Relaxed structures: MgRuGa

The outermost plane of Ga on both faces of a (100) film of MgRuGa was replaced by Al, Zn or In. The film has 15 atoms in its cell. They relaxed, at the in-plane lattice that an earlier step gave it.

A (100) film of MgRuGa, about 10 Å thick (on the ordered crystal's own axes), relaxed in PBEsol:
15
Lattice="3.2039 0 0 -1.6019 6.5475 0 0 0 21.3727" pbc="T T F"
Mg 0 0.079 6.337
Ga 0 4.11 6.397
Ru 1.602 2.249 6.765
Ru 0 6.271 8.485
Mg 1.602 4.158 8.574
Ga 0 1.727 8.66
Ru 1.602 2.259 10.686
Ga 0 4.289 10.686
Mg 1.602 6.503 10.686
Ga 0 1.727 12.713
Mg 1.602 4.158 12.799
Ru 0 6.271 12.888
Ru 1.602 2.249 14.608
Mg 0 0.079 15.036
Ga 0 4.11 14.976

A (100) film of MgRuGa, about 10 Å thick (on the ordered crystal's own axes), relaxed in r2SCAN:
15
Lattice="3.2039 0 0 -1.6019 6.5475 0 0 0 21.3727" pbc="T T F"
Mg 0 0.092 6.334
Ga 0 4.145 6.406
Ru 1.602 2.27 6.736
Ru 0 6.25 8.474
Ga 0 1.713 8.639
Mg 1.602 4.139 8.578
Ru 1.602 2.245 10.686
Ga 0 4.282 10.686
Mg 1.602 6.498 10.686
Ga 0 1.713 12.734
Mg 1.602 4.139 12.795
Ru 0 6.25 12.898
Ru 1.602 2.27 14.636
Mg 0 0.092 15.039
Ga 0 4.145 14.967

A (100) film of MgRuGa, about 10 Å thick (on the ordered crystal's own axes), with Al for the outermost Ga, relaxed in PBEsol:
15
Lattice="3.2039 0 0 -1.6019 6.5475 0 0 0 21.6989" pbc="T T F"
Mg 0 0.156 6.452
Al 0 4.139 6.61
Ru 1.602 2.279 6.926
Ru 0 6.227 8.59
Ga 0 1.702 8.811
Mg 1.602 4.125 8.777
Ru 1.602 2.234 10.849
Ga 0 4.27 10.849
Mg 1.602 6.484 10.849
Ga 0 1.702 12.888
Mg 1.602 4.125 12.922
Ru 0 6.227 13.109
Ru 1.602 2.279 14.773
Al 0 4.139 15.089
Mg 0 0.156 15.247

A (100) film of MgRuGa, about 10 Å thick (on the ordered crystal's own axes), with Al for the outermost Ga, relaxed in r2SCAN:
15
Lattice="3.2039 0 0 -1.6019 6.5475 0 0 0 21.6989" pbc="T T F"
Mg 0 0.16 6.452
Al 0 4.158 6.61
Ru 1.602 2.294 6.894
Ru 0 6.212 8.582
Ga 0 1.695 8.792
Mg 1.602 4.111 8.776
Ru 1.602 2.228 10.849
Ga 0 4.271 10.849
Mg 1.602 6.485 10.849
Ga 0 1.695 12.907
Mg 1.602 4.111 12.923
Ru 0 6.212 13.117
Ru 1.602 2.294 14.804
Al 0 4.158 15.089
Mg 0 0.16 15.247

A (100) film of MgRuGa, about 10 Å thick (on the ordered crystal's own axes), with Zn for the outermost Ga, relaxed in PBEsol:
15
Lattice="3.2039 0 0 -1.6019 6.5475 0 0 0 21.6989" pbc="T T F"
Zn 0 3.92 6.37
Mg 1.602 6.467 6.488
Ru 1.602 2.06 6.971
Mg 1.602 4.253 8.605
Ru 0 6.422 8.706
Ga 0 1.861 8.882
Mg 0 0.043 10.849
Ru 1.602 2.393 10.849
Ga 0 4.391 10.849
Ga 0 1.861 12.817
Ru 0 6.422 12.993
Mg 1.602 4.253 13.094
Ru 1.602 2.06 14.728
Mg 1.602 6.467 15.211
Zn 0 3.92 15.329

A (100) film of MgRuGa, about 10 Å thick (on the ordered crystal's own axes), with Zn for the outermost Ga, relaxed in r2SCAN:
15
Lattice="3.2039 0 0 -1.6019 6.5475 0 0 0 21.6989" pbc="T T F"
Zn 0 4.02 6.411
Mg 1.602 6.518 6.548
Ru 1.602 2.131 6.923
Mg 1.602 4.206 8.635
Ru 0 6.353 8.736
Ga 0 1.802 8.837
Mg 0 0.025 10.849
Ru 1.602 2.352 10.849
Ga 0 4.357 10.849
Ga 0 1.802 12.862
Ru 0 6.353 12.963
Mg 1.602 4.206 13.064
Ru 1.602 2.131 14.776
Mg 1.602 6.518 15.151
Zn 0 4.02 15.288

A (100) film of MgRuGa, about 10 Å thick (on the ordered crystal's own axes), with In for the outermost Ga, relaxed in PBEsol:
15
Lattice="3.2039 0 0 -1.6019 6.5475 0 0 0 21.6989" pbc="T T F"
In 0 4.085 6.117
Mg 0 0.065 6.487
Ru 1.602 2.132 6.962
Mg 1.602 4.19 8.642
Ru 0 6.325 8.703
Ga 0 1.766 8.859
Ru 1.602 2.297 10.849
Ga 0 4.307 10.849
Mg 1.602 6.514 10.849
Ga 0 1.766 12.84
Ru 0 6.325 12.996
Mg 1.602 4.19 13.057
Ru 1.602 2.132 14.737
Mg 0 0.065 15.212
In 0 4.085 15.582

A (100) film of MgRuGa, about 10 Å thick (on the ordered crystal's own axes), with In for the outermost Ga, relaxed in r2SCAN:
15
Lattice="3.2039 0 0 -1.6019 6.5475 0 0 0 21.6989" pbc="T T F"
In 0 4.131 6.123
Mg 0 0.089 6.508
Ru 1.602 2.16 6.93
Mg 1.602 4.168 8.651
Ru 0 6.295 8.705
Ga 0 1.744 8.835
Ru 1.602 2.274 10.849
Ga 0 4.293 10.849
Mg 1.602 6.503 10.849
Ga 0 1.744 12.864
Mg 1.602 4.168 13.048
Ru 0 6.295 12.994
Ru 1.602 2.16 14.769
Mg 0 0.089 15.191
In 0 4.131 15.576
